Relaxed structures: AgAuAl2O4

In AgAuAl2O4, every Au atom was replaced by In or Hg. Each began in the structure of AgAuAl2O4, and the atoms and the lattice relaxed within its symmetry.

AgAuAl2O4 (P-6m2), relaxed in LDA (VASP):
{"group": "P-6m2", "cell": {"a": 2.864, "c": 12.079}, "sites": [["Ag", "1a", 0, 0, 0], ["Al", "2i", "2/3", "1/3", 0.2495], ["Au", "1d", "1/3", "2/3", 0.5], ["O", "2g", 0, 0, 0.1709], ["O", "2h", "1/3", "2/3", 0.3275]]}

AgAuAl2O4 (P-6m2), relaxed in N12 (VASP):
{"group": "P-6m2", "cell": {"a": 2.875, "c": 12.172}, "sites": [["Ag", "1a", 0, 0, 0], ["Al", "2i", "2/3", "1/3", 0.2497], ["Au", "1d", "1/3", "2/3", 0.5], ["O", "2g", 0, 0, 0.1722], ["O", "2h", "1/3", "2/3", 0.3265]]}

AgAuAl2O4 (P-6m2), relaxed in SCAN (VASP):
{"group": "P-6m2", "cell": {"a": 2.883, "c": 12.193}, "sites": [["Ag", "1a", 0, 0, 0], ["Al", "2i", "2/3", "1/3", 0.2503], ["Au", "1d", "1/3", "2/3", 0.5], ["O", "2g", 0, 0, 0.1722], ["O", "2h", "1/3", "2/3", 0.3276]]}

AgAuAl2O4 (P-6m2), relaxed in vdW-DF-C09 (SIESTA):
{"group": "P-6m2", "cell": {"a": 2.909, "c": 12.259}, "sites": [["Ag", "1a", 0, 0, 0], ["Al", "2i", "2/3", "1/3", 0.25], ["Au", "1d", "1/3", "2/3", 0.5], ["O", "2g", 0, 0, 0.1714], ["O", "2h", "1/3", "2/3", 0.3277]]}

AgInAl2O4 (P-6m2), relaxed in r2SCAN (VASP):
{"group": "P-6m2", "cell": {"a": 2.889, "c": 12.576}, "sites": [["Ag", "1a", 0, 0, 0], ["Al", "2i", "2/3", "1/3", 0.2432], ["In", "1d", "1/3", "2/3", 0.5], ["O", "2g", 0, 0, 0.1679], ["O", "2h", "1/3", "2/3", 0.3199]]}

AgInAl2O4 (P-6m2), relaxed in PBEsol (Quantum ESPRESSO):
{"group": "P-6m2", "cell": {"a": 2.892, "c": 12.542}, "sites": [["Ag", "1a", 0, 0, 0], ["Al", "2i", "2/3", "1/3", 0.243], ["In", "1d", "1/3", "2/3", 0.5], ["O", "2g", 0, 0, 0.1671], ["O", "2h", "1/3", "2/3", 0.3204]]}

AgInAl2O4 (P-6m2), relaxed in N12 (VASP):
{"group": "P-6m2", "cell": {"a": 2.875, "c": 12.483}, "sites": [["Ag", "1a", 0, 0, 0], ["Al", "2i", "2/3", "1/3", 0.2435], ["In", "1d", "1/3", "2/3", 0.5], ["O", "2g", 0, 0, 0.1685], ["O", "2h", "1/3", "2/3", 0.3199]]}

AgHgAl2O4 (P-6m2), relaxed in PBEsol (Quantum ESPRESSO):
{"group": "P-6m2", "cell": {"a": 2.889, "c": 12.8}, "sites": [["Ag", "1a", 0, 0, 0], ["Al", "2i", "2/3", "1/3", 0.2387], ["Hg", "1d", "1/3", "2/3", 0.5], ["O", "2g", 0, 0, 0.1615], ["O", "2h", "1/3", "2/3", 0.3109]]}

AgHgAl2O4 (P-6m2), relaxed in LDA (VASP):
{"group": "P-6m2", "cell": {"a": 2.862, "c": 12.67}, "sites": [["Ag", "1a", 0, 0, 0], ["Al", "2i", "2/3", "1/3", 0.2383], ["Hg", "1d", "1/3", "2/3", 0.5], ["O", "2g", 0, 0, 0.1606], ["O", "2h", "1/3", "2/3", 0.3104]]}

AgHgAl2O4 (P-6m2), relaxed in N12 (VASP):
{"group": "P-6m2", "cell": {"a": 2.879, "c": 12.741}, "sites": [["Ag", "1a", 0, 0, 0], ["Al", "2i", "2/3", "1/3", 0.2391], ["Hg", "1d", "1/3", "2/3", 0.5], ["O", "2g", 0, 0, 0.1638], ["O", "2h", "1/3", "2/3", 0.3111]]}

AgHgAl2O4 (P-6m2), relaxed in SCAN (VASP):
{"group": "P-6m2", "cell": {"a": 2.881, "c": 12.818}, "sites": [["Ag", "1a", 0, 0, 0], ["Al", "2i", "2/3", "1/3", 0.2383], ["Hg", "1d", "1/3", "2/3", 0.5], ["O", "2g", 0, 0, 0.1614], ["O", "2h", "1/3", "2/3", 0.3093]]}

AgHgAl2O4 (P-6m2), relaxed in vdW-DF-C09 (SIESTA):
{"group": "P-6m2", "cell": {"a": 2.9, "c": 12.811}, "sites": [["Ag", "1a", 0, 0, 0], ["Al", "2i", "2/3", "1/3", 0.2397], ["Hg", "1d", "1/3", "2/3", 0.5], ["O", "2g", 0, 0, 0.1628], ["O", "2h", "1/3", "2/3", 0.3134]]}

AgHgAl2O4 (P-6m2), held on the lattice of AgAuAl2O4, relaxed in r2SCAN (VASP):
{"group": "P-6m2", "cell": {"a": 2.89, "c": 12.242}, "sites": [["Ag", "1a", 0, 0, 0], ["Al", "2i", "2/3", "1/3", 0.2406], ["Hg", "1d", "1/3", "2/3", 0.5], ["O", "2g", 0, 0, 0.1658], ["O", "2h", "1/3", "2/3", 0.3146]]}

AgHgAl2O4 (P-6m2), held on the lattice of AgAuAl2O4, relaxed in PBEsol (Quantum ESPRESSO):
{"group": "P-6m2", "cell": {"a": 2.89, "c": 12.209}, "sites": [["Ag", "1a", 0, 0, 0], ["Al", "2i", "2/3", "1/3", 0.2411], ["Hg", "1d", "1/3", "2/3", 0.5], ["O", "2g", 0, 0, 0.1656], ["O", "2h", "1/3", "2/3", 0.3157]]}

AgHgAl2O4 (P-6m2), held on the lattice of AgAuAl2O4, relaxed in N12 (VASP):
{"group": "P-6m2", "cell": {"a": 2.874, "c": 12.172}, "sites": [["Ag", "1a", 0, 0, 0], ["Al", "2i", "2/3", "1/3", 0.2405], ["Hg", "1d", "1/3", "2/3", 0.5], ["O", "2g", 0, 0, 0.1661], ["O", "2h", "1/3", "2/3", 0.3141]]}
